Relaxed structures: Ag2GeSSe2

Films of Ag2GeSSe2 with (100) faces were cut to different thicknesses. Each has the bulk's composition, and bare surfaces. Indices refer to the conventional cell of the ordered crystal (Cmc21). The in-plane lattice was held at the bulk's, and all atoms relaxed.

Ag2GeSSe2 (Cmc21), relaxed in r2SCAN+D3(BJ)-ATM:
{"group": "Cmc2_1", "cell": {"a": 12.167, "b": 7.215, "c": 6.566}, "sites": [["Ag", "8b", 0.1397, 0.1524, 0.4995], ["Ge", "4a", 0, 0.3439, 0.0227], ["S", "4a", 0, 0.3653, 0.6633], ["Se", "8b", 0.1621, 0.195, 0.1056]]}

The (100) surface of Ag2GeSSe2 (Cmc21), 6.1 Å film, relaxed in HSE06:
12
Lattice="6.5812 0 0 0 7.2514 0 0 0 16.9637" pbc="T T F"
Se 0.731 2.082 6.44
Se 4.021 5.169 6.44
Ag 3.187 2.76 6.974
Ag 6.478 4.491 6.974
S 4.422 1.006 8.482
Ge 0.222 1.11 8.482
Ge 3.513 6.141 8.482
S 1.131 6.246 8.482
Ag 3.187 2.76 9.99
Ag 6.478 4.491 9.99
Se 0.731 2.082 10.524
Se 4.021 5.169 10.524

The (100) surface of Ag2GeSSe2 (Cmc21), 6.1 Å film, relaxed in PBEsol:
12
Lattice="6.5766 0 0 0 7.1027 0 0 0 16.9637" pbc="T T F"
Se 0.752 2.09 6.43
Se 4.041 5.012 6.43
Ag 3.167 2.678 7.037
Ag 6.456 4.425 7.037
S 4.403 1.026 8.482
Ge 0.229 1.114 8.482
Ge 3.517 5.989 8.482
S 1.115 6.076 8.482
Ag 3.167 2.678 9.927
Ag 6.456 4.425 9.927
Se 0.752 2.09 10.534
Se 4.041 5.012 10.534

The (100) surface of Ag2GeSSe2 (Cmc21), 6.1 Å film, relaxed in r2SCAN:
12
Lattice="6.5937 0 0 0 7.2314 0 0 0 16.9637" pbc="T T F"
Se 0.748 2.071 6.44
Se 4.045 5.161 6.44
Ag 3.181 2.785 7.02
Ag 6.478 4.447 7.02
S 4.424 1.025 8.482
Ge 0.223 1.096 8.482
Ge 3.52 6.135 8.482
S 1.127 6.207 8.482
Ag 3.181 2.785 9.944
Ag 6.478 4.447 9.944
Se 0.748 2.071 10.524
Se 4.045 5.161 10.524

The (100) surface of Ag2GeSSe2 (Cmc21), 6.1 Å film, relaxed in r2SCAN+D3(BJ)-ATM:
12
Lattice="6.5664 0 0 0 7.2145 0 0 0 16.9637" pbc="T T F"
Se 0.744 2.058 6.439
Se 4.028 5.156 6.439
Ag 3.171 2.783 7.023
Ag 6.454 4.431 7.023
S 4.402 1.027 8.482
Ge 0.219 1.092 8.482
Ge 3.503 6.123 8.482
S 1.118 6.187 8.482
Ag 3.171 2.783 9.941
Ag 6.454 4.431 9.941
Se 0.744 2.058 10.525
Se 4.028 5.156 10.525

The (100) surface of Ag2GeSSe2 (Cmc21), 12.1 Å film, relaxed in HSE06:
24
Lattice="6.5812 0 0 0 7.2514 0 0 0 23.0265" pbc="T T F"
Se 0.699 2.122 6.369
Se 3.99 5.129 6.369
Ag 3.111 2.788 7.094
Ag 6.401 4.464 7.094
S 4.394 0.982 8.429
Ge 0.179 1.116 8.375
Ge 3.469 6.135 8.375
S 1.103 6.27 8.429
Se 0.734 2.217 10.345
Ag 3.362 2.474 10.288
Ag 0.072 4.777 10.288
Se 4.025 5.035 10.345
Ag 0.072 1.152 12.739
Se 4.025 1.409 12.681
Se 0.734 5.843 12.681
Ag 3.362 6.1 12.739
S 1.103 2.644 14.598
S 4.394 4.608 14.598
Ge 3.469 2.51 14.651
Ge 0.179 4.742 14.651
Ag 6.401 0.838 15.932
Ag 3.111 6.413 15.932
Se 3.99 1.503 16.658
Se 0.699 5.748 16.658

The (100) surface of Ag2GeSSe2 (Cmc21), 12.1 Å film, relaxed in PBEsol:
24
Lattice="6.5766 0 0 0 7.1027 0 0 0 23.0265" pbc="T T F"
Se 0.724 2.151 6.465
Se 4.012 4.952 6.465
Ag 3.056 2.74 7.322
Ag 6.344 4.363 7.322
S 4.387 0.989 8.474
Ge 0.187 1.125 8.47
Ge 3.476 5.977 8.47
S 1.099 6.114 8.474
Ag 3.349 2.356 10.283
Ag 0.06 4.747 10.283
Se 0.769 2.249 10.446
Se 4.057 4.854 10.446
Se 4.057 1.302 12.58
Se 0.769 5.8 12.58
Ag 0.06 1.195 12.743
Ag 3.349 5.907 12.743
Ge 3.476 2.426 14.556
S 1.099 2.563 14.552
S 4.387 4.54 14.552
Ge 0.187 4.677 14.556
Ag 6.344 0.812 15.705
Ag 3.056 6.291 15.705
Se 4.012 1.4 16.561
Se 0.724 5.702 16.561

The (100) surface of Ag2GeSSe2 (Cmc21), 12.1 Å film, relaxed in r2SCAN:
24
Lattice="6.5937 0 0 0 7.2314 0 0 0 23.0265" pbc="T T F"
Se 0.719 2.134 6.414
Se 4.016 5.098 6.414
Ag 3.091 2.818 7.238
Ag 6.388 4.414 7.238
Ge 0.183 1.113 8.41
Ge 3.479 6.118 8.41
S 4.403 0.987 8.452
S 1.106 6.244 8.452
Ag 3.364 2.468 10.272
Ag 0.067 4.764 10.272
Se 0.743 2.221 10.385
Se 4.04 5.011 10.385
Se 4.04 1.395 12.642
Se 0.743 5.836 12.642
Ag 0.067 1.148 12.754
Ag 3.364 6.083 12.754
Ge 3.479 2.502 14.616
S 1.106 2.629 14.574
S 4.403 4.603 14.574
Ge 0.183 4.729 14.616
Ag 6.388 0.798 15.788
Ag 3.091 6.434 15.788
Se 4.016 1.482 16.613
Se 0.719 5.749 16.613

The (100) surface of Ag2GeSSe2 (Cmc21), 12.1 Å film, relaxed in r2SCAN+D3(BJ)-ATM:
24
Lattice="6.5664 0 0 0 7.2145 0 0 0 23.0265" pbc="T T F"
Se 0.716 2.123 6.428
Se 3.999 5.091 6.428
Ag 3.077 2.82 7.273
Ag 6.36 4.394 7.273
Ge 0.18 1.109 8.423
Ge 3.463 6.106 8.423
S 4.383 0.987 8.475
S 1.1 6.227 8.475
Ag 3.353 2.47 10.287
Ag 0.069 4.744 10.287
Se 0.742 2.215 10.394
Se 4.026 5 10.394
Se 4.026 1.392 12.632
Se 0.742 5.822 12.632
Ag 0.069 1.137 12.74
Ag 3.353 6.077 12.74
Ge 3.463 2.498 14.603
S 1.1 2.62 14.552
S 4.383 4.594 14.552
Ge 0.18 4.716 14.603
Ag 6.36 0.787 15.754
Ag 3.077 6.428 15.754
Se 3.999 1.484 16.598
Se 0.716 5.731 16.598

The (100) surface of Ag2GeSSe2 (Cmc21), 18.2 Å film, relaxed in HSE06:
36
Lattice="6.5812 0 0 0 7.2514 0 0 0 29.0892" pbc="T T F"
Se 0.691 2.119 6.284
Se 3.981 5.133 6.284
Ag 3.101 2.791 7.004
Ag 6.392 4.461 7.004
S 4.384 0.983 8.34
Ge 0.17 1.116 8.293
Ge 3.46 6.135 8.293
S 1.093 6.268 8.34
Ag 3.347 2.488 10.181
Ag 0.056 4.764 10.181
Se 0.722 2.208 10.268
Se 4.012 5.044 10.268
Se 4 1.412 12.584
Se 0.71 5.84 12.584
Ag 0.045 1.152 12.689
Ag 3.335 6.099 12.689
Ge 3.443 2.509 14.545
S 1.079 2.643 14.545
S 4.369 4.609 14.545
Ge 0.152 4.742 14.545
Ag 0.045 1.152 16.401
Ag 3.335 6.099 16.401
Se 4 1.412 16.505
Se 0.71 5.84 16.505
Se 0.722 2.208 18.821
Se 4.012 5.044 18.821
Ag 3.347 2.488 18.908
Ag 0.056 4.764 18.908
S 4.384 0.983 20.749
S 1.093 6.268 20.749
Ge 0.17 1.116 20.796
Ge 3.46 6.135 20.796
Ag 3.101 2.791 22.085
Ag 6.392 4.461 22.085
Se 0.691 2.119 22.805
Se 3.981 5.133 22.805

The (100) surface of Ag2GeSSe2 (Cmc21), 18.2 Å film, relaxed in PBEsol:
36
Lattice="6.5766 0 0 0 7.1027 0 0 0 29.0892" pbc="T T F"
Se 0.718 2.15 6.452
Se 4.007 4.952 6.452
Ag 3.056 2.734 7.305
Ag 6.344 4.369 7.305
S 4.379 0.989 8.473
Ge 0.181 1.128 8.459
Ge 3.47 5.975 8.459
S 1.091 6.114 8.473
Ag 3.335 2.373 10.267
Ag 0.047 4.73 10.267
Se 0.757 2.236 10.444
Se 4.045 4.867 10.444
Se 4.016 1.303 12.58
Se 0.728 5.8 12.58
Ag 0.013 1.191 12.762
Ag 3.301 5.912 12.762
Ge 3.439 2.424 14.545
S 1.063 2.56 14.545
S 4.351 4.543 14.545
Ge 0.151 4.679 14.545
Ag 0.013 1.191 16.327
Ag 3.301 5.912 16.327
Se 4.016 1.303 16.51
Se 0.728 5.8 16.51
Se 0.757 2.236 18.645
Se 4.045 4.867 18.645
Ag 3.335 2.373 18.823
Ag 0.047 4.73 18.823
S 4.379 0.989 20.616
Ge 0.181 1.128 20.63
Ge 3.47 5.975 20.63
S 1.091 6.114 20.616
Ag 3.056 2.734 21.785
Ag 6.344 4.369 21.785
Se 0.718 2.15 22.637
Se 4.007 4.952 22.637

The (100) surface of Ag2GeSSe2 (Cmc21), 18.2 Å film, relaxed in r2SCAN:
36
Lattice="6.5937 0 0 0 7.2314 0 0 0 29.0892" pbc="T T F"
Se 0.708 2.13 6.365
Se 4.005 5.102 6.365
Ag 3.081 2.819 7.18
Ag 6.378 4.413 7.18
S 4.392 0.988 8.402
Ge 0.173 1.114 8.364
Ge 3.47 6.117 8.364
S 1.095 6.243 8.402
Ag 3.349 2.486 10.204
Ag 0.052 4.745 10.204
Se 0.731 2.208 10.346
Se 4.028 5.023 10.346
Se 4.015 1.392 12.582
Se 0.718 5.839 12.582
Ag 0.036 1.15 12.75
Ag 3.333 6.082 12.75
Ge 3.456 2.493 14.545
S 1.084 2.632 14.545
S 4.381 4.599 14.545
Ge 0.159 4.738 14.545
Ag 0.036 1.15 16.339
Ag 3.333 6.082 16.339
Se 4.015 1.392 16.507
Se 0.718 5.839 16.507
Se 0.731 2.208 18.743
Se 4.028 5.023 18.743
Ag 3.349 2.486 18.886
Ag 0.052 4.745 18.886
S 4.392 0.988 20.688
Ge 0.173 1.114 20.725
Ge 3.47 6.117 20.725
S 1.095 6.243 20.688
Ag 3.081 2.819 21.909
Ag 6.378 4.413 21.909
Se 0.708 2.13 22.725
Se 4.005 5.102 22.725

The (100) surface of Ag2GeSSe2 (Cmc21), 18.2 Å film, relaxed in r2SCAN+D3(BJ)-ATM:
36
Lattice="6.5664 0 0 0 7.2145 0 0 0 29.0892" pbc="T T F"
Se 0.702 2.118 6.407
Se 3.986 5.097 6.407
Ag 3.063 2.823 7.239
Ag 6.346 4.391 7.239
S 4.369 0.989 8.448
Ge 0.168 1.109 8.406
Ge 3.451 6.106 8.406
S 1.086 6.225 8.448
Ag 3.334 2.492 10.238
Ag 0.051 4.723 10.238
Se 0.728 2.199 10.385
Se 4.011 5.015 10.385
Se 4.005 1.385 12.588
Se 0.722 5.83 12.588
Ag 0.04 1.141 12.779
Ag 3.324 6.074 12.779
Ge 3.449 2.485 14.545
S 1.088 2.63 14.545
S 4.372 4.584 14.545
Ge 0.165 4.729 14.545
Ag 0.04 1.141 16.31
Ag 3.324 6.074 16.31
Se 4.005 1.385 16.502
Se 0.722 5.83 16.502
Se 0.728 2.199 18.704
Se 4.011 5.015 18.704
Ag 3.334 2.492 18.851
Ag 0.051 4.723 18.851
S 4.369 0.989 20.642
S 1.086 6.225 20.642
Ge 0.168 1.109 20.683
Ge 3.451 6.106 20.683
Ag 3.063 2.823 21.85
Ag 6.346 4.391 21.85
Se 0.702 2.118 22.683
Se 3.986 5.097 22.683
